Co3P2O8 (Cmce)

This crystal was modelled from Mg3V2O8 (Cmce) by replacing V by P, then replacing Mg by Co.

Structure relaxed by r2SCAN in the program VASP. Relaxed separately: PBEsol (VASP) and the machine-learned potential PET-OMat-S.

Computing times, on virtual CPUs of a shared Intel Xeon server
Method | k-points | One run
r2SCAN (VASP) | 7×7×4 | 43 min on 16 CPUs
PBEsol (VASP) | 7×7×4 | 4.6 min on 16 CPUs
MVS (VASP) | 7×7×4 | 88 min on 16 CPUs
HSE06 (VASP) | 4×4×3 | 7.2 h on 16 CPUs
PET-OMat-S | n/a | under 1 s on 1 CPU
One run is the wall time to compute the 26-atom cell from scratch, at fixed geometry with those k-points, plus any analysis of its bands, orbitals and charges, which differs between methods.

r2SCAN often misses the gap of magnetic compounds like this one. The formation energy's elemental references include orthorhombic P. The density of states is a broadened average over interpolated bands, and can be 20% or more from the value at the Fermi level itself. Bulk Co3P2O8 was computed with parallel spins. At its relaxed geometry under PBEsol, one antiparallel start ends about 190 meV per magnetic atom higher, and no other order was tried.

Property | r2SCAN | PBEsol | PET-OMat-S
Formation energy (eV/atom) | −1.880 | −1.585 | n/a
Spin moment per atom (μB) | 0.69 | 0.69 | n/a
Volume per atom (Å³) | 9.78 | 9.61 | 10.28
Bulk modulus (GPa) | n/a | n/a | 134
Density of states within 0.4 eV of E_F (states/eV per atom) | 0.34 | 0.50 | n/a

It has no band gap in r2SCAN, and the states at the Fermi level are mainly Co d.

A sample of this composition has been made, with a cell that fits P21/c (Tena et al., 2022).

At 0 K, PET-OMat-S finds no imaginary vibration at the zone centre.

Orthorhombic, Cmce (No. 64), with a = 5.789 Å, b = 11.020 Å, c = 7.972 Å
O 8f (0, 0.0153, 0.260), 8f (0, 0.2435, 0.279), 16g (0.281, 0.1216, 0.007)
Co 4a (0, 0, 0), 8e (1/4, 0.3691, 1/4)
P 8f (0, 0.1266, 0.385)